Relaxed structures: RuIr3

In RuIr3, one Ir atom in 27 (next to 12 Ir) was replaced by Cu, Pd or Pt. All runs used one cell of 36 atoms, in which the atoms and the lattice relaxed.

RuIr3 (P-6m2), relaxed in r2SCAN:
{"group": "P-6m2", "cell": {"a": 2.725, "c": 8.742}, "sites": [["Ir", "1b", 0, 0, 0.5], ["Ir", "2h", "1/3", "2/3", 0.2447], ["Ru", "1a", 0, 0, 0]]}

RuIr3 (P-6m2), relaxed in r2SCAN+SOC:
{"group": "P-6m2", "cell": {"a": 2.724, "c": 8.756}, "sites": [["Ir", "1b", 0, 0, 0.5], ["Ir", "2h", "1/3", "2/3", 0.2448], ["Ru", "1a", 0, 0, 0]]}

Cu substituting for Ir (next to 12 Ir) in RuIr3 (P-6m2), 1 in 27, relaxed in r2SCAN:
{"group": "P-6m2", "cell": {"a": 8.166, "c": 8.726}, "sites": [["Cu", "1b", 0, 0, 0.5], ["Ir", "1d", "1/3", "2/3", 0.5], ["Ir", "1f", "2/3", "1/3", 0.5], ["Ir", "6m", 0.3337, 0.0005, 0.5], ["Ir", "6n", 0.1106, 0.2211, 0.245], ["Ir", "6n", 0.1117, 0.5558, 0.2448], ["Ir", "6n", 0.4426, 0.2213, 0.2462], ["Ru", "1a", 0, 0, 0], ["Ru", "1c", "1/3", "2/3", 0], ["Ru", "1e", "2/3", "1/3", 0], ["Ru", "6l", 0.3341, 0.0015, 0]]}

Cu substituting for Ir (next to 12 Ir) in RuIr3 (P-6m2), 1 in 27, relaxed in PBEsol:
{"group": "P-6m2", "cell": {"a": 8.134, "c": 8.698}, "sites": [["Cu", "1b", 0, 0, 0.5], ["Ir", "1d", "1/3", "2/3", 0.5], ["Ir", "1f", "2/3", "1/3", 0.5], ["Ir", "6m", 0.3338, 0.0005, 0.5], ["Ir", "6n", 0.1106, 0.2212, 0.2452], ["Ir", "6n", 0.1116, 0.5558, 0.2448], ["Ir", "6n", 0.4427, 0.2213, 0.2461], ["Ru", "1a", 0, 0, 0], ["Ru", "1c", "1/3", "2/3", 0], ["Ru", "1e", "2/3", "1/3", 0], ["Ru", "6l", 0.3339, 0.0012, 0]]}

Cu substituting for Ir (next to 12 Ir) in RuIr3 (P-6m2), 1 in 27, relaxed in r2SCAN+SOC:
{"group": "P-6m2", "cell": {"a": 8.164, "c": 8.738}, "sites": [["Cu", "1b", 0, 0, 0.5], ["Ir", "1d", "1/3", "2/3", 0.5], ["Ir", "1f", "2/3", "1/3", 0.5], ["Ir", "6m", 0.3336, 0.0006, 0.5], ["Ir", "6n", 0.1106, 0.2212, 0.2451], ["Ir", "6n", 0.1116, 0.5558, 0.2448], ["Ir", "6n", 0.4426, 0.2213, 0.2461], ["Ru", "1a", 0, 0, 0], ["Ru", "1c", "1/3", "2/3", 0], ["Ru", "1e", "2/3", "1/3", 0], ["Ru", "6l", 0.3339, 0.0013, 0]]}

Pd substituting for Ir (next to 12 Ir) in RuIr3 (P-6m2), 1 in 27, relaxed in r2SCAN:
{"group": "P-6m2", "cell": {"a": 8.174, "c": 8.753}, "sites": [["Ir", "1d", "1/3", "2/3", 0.5], ["Ir", "1f", "2/3", "1/3", 0.5], ["Ir", "6m", 0, 0.3358, 0.5], ["Ir", "6n", 0.1114, 0.2228, 0.2425], ["Ir", "6n", 0.1115, 0.5557, 0.2443], ["Ir", "6n", 0.443, 0.2215, 0.2455], ["Pd", "1b", 0, 0, 0.5], ["Ru", "1a", 0, 0, 0], ["Ru", "1c", "1/3", "2/3", 0], ["Ru", "1e", "2/3", "1/3", 0], ["Ru", "6l", 0.3345, 0.0012, 0]]}

Pd substituting for Ir (next to 12 Ir) in RuIr3 (P-6m2), 1 in 27, relaxed in PBEsol:
{"group": "P-6m2", "cell": {"a": 8.141, "c": 8.724}, "sites": [["Ir", "1d", "1/3", "2/3", 0.5], ["Ir", "1f", "2/3", "1/3", 0.5], ["Ir", "6m", 0, 0.3356, 0.5], ["Ir", "6n", 0.1114, 0.2228, 0.2428], ["Ir", "6n", 0.1114, 0.5557, 0.2444], ["Ir", "6n", 0.4432, 0.2216, 0.2454], ["Pd", "1b", 0, 0, 0.5], ["Ru", "1a", 0, 0, 0], ["Ru", "1c", "1/3", "2/3", 0], ["Ru", "1e", "2/3", "1/3", 0], ["Ru", "6l", 0.3343, 0.001, 0]]}

Pd substituting for Ir (next to 12 Ir) in RuIr3 (P-6m2), 1 in 27, relaxed in r2SCAN+SOC:
{"group": "P-6m2", "cell": {"a": 8.172, "c": 8.766}, "sites": [["Ir", "1d", "1/3", "2/3", 0.5], ["Ir", "1f", "2/3", "1/3", 0.5], ["Ir", "6m", 0.3359, 0.0001, 0.5], ["Ir", "6n", 0.1114, 0.5557, 0.2443], ["Ir", "6n", 0.1114, 0.2228, 0.2426], ["Ir", "6n", 0.4429, 0.2215, 0.2454], ["Pd", "1b", 0, 0, 0.5], ["Ru", "1a", 0, 0, 0], ["Ru", "1c", "1/3", "2/3", 0], ["Ru", "1e", "2/3", "1/3", 0], ["Ru", "6l", 0.3344, 0.0011, 0]]}

Pt substituting for Ir (next to 12 Ir) in RuIr3 (P-6m2), 1 in 27, relaxed in r2SCAN:
{"group": "P-6m2", "cell": {"a": 8.175, "c": 8.76}, "sites": [["Ir", "1d", "1/3", "2/3", 0.5], ["Ir", "1f", "2/3", "1/3", 0.5], ["Ir", "6m", 0.3358, 0, 0.5], ["Ir", "6n", 0.1114, 0.5557, 0.2442], ["Ir", "6n", 0.1115, 0.2231, 0.2425], ["Ir", "6n", 0.4437, 0.2219, 0.2449], ["Pt", "1b", 0, 0, 0.5], ["Ru", "1a", 0, 0, 0], ["Ru", "1c", "1/3", "2/3", 0], ["Ru", "1e", "2/3", "1/3", 0], ["Ru", "6l", 0.3342, 0.0008, 0]]}

Pt substituting for Ir (next to 12 Ir) in RuIr3 (P-6m2), 1 in 27, relaxed in PBEsol:
{"group": "P-6m2", "cell": {"a": 8.143, "c": 8.731}, "sites": [["Ir", "1d", "1/3", "2/3", 0.5], ["Ir", "1f", "2/3", "1/3", 0.5], ["Ir", "6m", 0.3356, 0, 0.5], ["Ir", "6n", 0.1114, 0.5557, 0.2443], ["Ir", "6n", 0.1115, 0.223, 0.2428], ["Ir", "6n", 0.4438, 0.2219, 0.245], ["Pt", "1b", 0, 0, 0.5], ["Ru", "1a", 0, 0, 0], ["Ru", "1c", "1/3", "2/3", 0], ["Ru", "1e", "2/3", "1/3", 0], ["Ru", "6l", 0.3341, 0.0008, 0]]}

Pt substituting for Ir (next to 12 Ir) in RuIr3 (P-6m2), 1 in 27, relaxed in r2SCAN+SOC:
{"group": "P-6m2", "cell": {"a": 8.173, "c": 8.774}, "sites": [["Ir", "1d", "1/3", "2/3", 0.5], ["Ir", "1f", "2/3", "1/3", 0.5], ["Ir", "6m", 0.3358, 0.0001, 0.5], ["Ir", "6n", 0.1113, 0.5557, 0.2443], ["Ir", "6n", 0.1115, 0.223, 0.2427], ["Ir", "6n", 0.4436, 0.2218, 0.2449], ["Pt", "1b", 0, 0, 0.5], ["Ru", "1a", 0, 0, 0], ["Ru", "1c", "1/3", "2/3", 0], ["Ru", "1e", "2/3", "1/3", 0], ["Ru", "6l", 0.3341, 0.0007, 0]]}
